Relaxed structures: Rb2Li2SeTe

In Rb2Li2SeTe, a fraction x of the Se atoms was replaced by S. Every composition used one cell of 12 atoms with 2 of these sites, and the atoms and the lattice relaxed.

Rb2Li2SeTe (P4mm), relaxed in PBEsol (GPAW):
{"group": "P4mm", "cell": {"a": 4.727, "c": 7.683}, "sites": [["Li", "2c", 0, 0.5, 0.6818], ["Rb", "1a", 0, 0, 0], ["Rb", "1b", 0.5, 0.5, 0.3216], ["Se", "1b", 0.5, 0.5, 0.8546], ["Te", "1a", 0, 0, 0.4822]]}

Rb2Li2SeTe (P4mm), relaxed in vdW-DF-cx (Quantum ESPRESSO):
{"group": "P4mm", "cell": {"a": 4.747, "c": 7.723}, "sites": [["Li", "2c", 0, 0.5, 0.6819], ["Rb", "1a", 0, 0, 0.3191], ["Rb", "1b", 0.5, 0.5, 0.0019], ["Se", "1a", 0, 0, 0.8555], ["Te", "1b", 0.5, 0.5, 0.4817]]}

Rb2Li2SeTe (P4mm), relaxed in LDA (SIESTA):
{"group": "P4mm", "cell": {"a": 4.662, "c": 7.523}, "sites": [["Li", "2c", 0, 0.5, 0.6819], ["Rb", "1a", 0, 0, 0.9992], ["Rb", "1b", 0.5, 0.5, 0.3218], ["Se", "1b", 0.5, 0.5, 0.8559], ["Te", "1a", 0, 0, 0.4812]]}

Rb4Li4SeSTe2 (I4mm), relaxed in vdW-DF-cx (Quantum ESPRESSO):
{"group": "I4mm", "cell": {"a": 6.646, "c": 15.358}, "sites": [["Li", "8c", 0.2424, 0.2424, 0.3426], ["Rb", "2a", 0, 0, 0.1583], ["Rb", "2a", 0, 0, 0.6571], ["Rb", "4b", 0, 0.5, 0.0004], ["S", "2a", 0, 0, 0.4244], ["Se", "2a", 0, 0, 0.9289], ["Te", "4b", 0, 0.5, 0.241]]}

Rb4Li4SeSTe2 (I4mm), relaxed in r2SCAN (GPAW):
{"group": "I4mm", "cell": {"a": 6.697, "c": 15.437}, "sites": [["Li", "8c", 0.2422, 0.2422, 0.3425], ["Rb", "2a", 0, 0, 0.159], ["Rb", "2a", 0, 0, 0.6578], ["Rb", "4b", 0, 0.5, 0.4996], ["S", "2a", 0, 0, 0.4234], ["Se", "2a", 0, 0, 0.9288], ["Te", "4b", 0, 0.5, 0.2419]]}

Rb4Li4SeSTe2 (I4mm), relaxed in LDA (SIESTA):
{"group": "I4mm", "cell": {"a": 6.53, "c": 14.963}, "sites": [["Li", "8c", 0.2423, 0.2423, 0.3427], ["Rb", "2a", 0, 0, 0.1592], ["Rb", "2a", 0, 0, 0.6583], ["Rb", "4b", 0, 0.5, 0.4992], ["S", "2a", 0, 0, 0.4252], ["Se", "2a", 0, 0, 0.9286], ["Te", "4b", 0, 0.5, 0.2408]]}

Rb2Li2STe (P4mm), relaxed in PBEsol (GPAW):
{"group": "P4mm", "cell": {"a": 4.624, "c": 7.608}, "sites": [["Li", "2c", 0, 0.5, 0.6885], ["Rb", "1a", 0, 0, 0.9978], ["Rb", "1b", 0.5, 0.5, 0.3124], ["S", "1b", 0.5, 0.5, 0.8523], ["Te", "1a", 0, 0, 0.4825]]}

Rb2Li2STe (P4mm), relaxed in vdW-DF-cx (Quantum ESPRESSO):
{"group": "P4mm", "cell": {"a": 4.643, "c": 7.646}, "sites": [["Li", "2c", 0, 0.5, 0.6886], ["Rb", "1a", 0, 0, 0.31], ["Rb", "1b", 0.5, 0.5, 0.9995], ["S", "1a", 0, 0, 0.8532], ["Te", "1b", 0.5, 0.5, 0.4821]]}

Rb2Li2STe (P4mm), relaxed in r2SCAN (GPAW):
{"group": "P4mm", "cell": {"a": 4.679, "c": 7.684}, "sites": [["Li", "2c", 0, 0.5, 0.6881], ["Rb", "1a", 0, 0, 0.9981], ["Rb", "1b", 0.5, 0.5, 0.3111], ["S", "1b", 0.5, 0.5, 0.8524], ["Te", "1a", 0, 0, 0.4841]]}
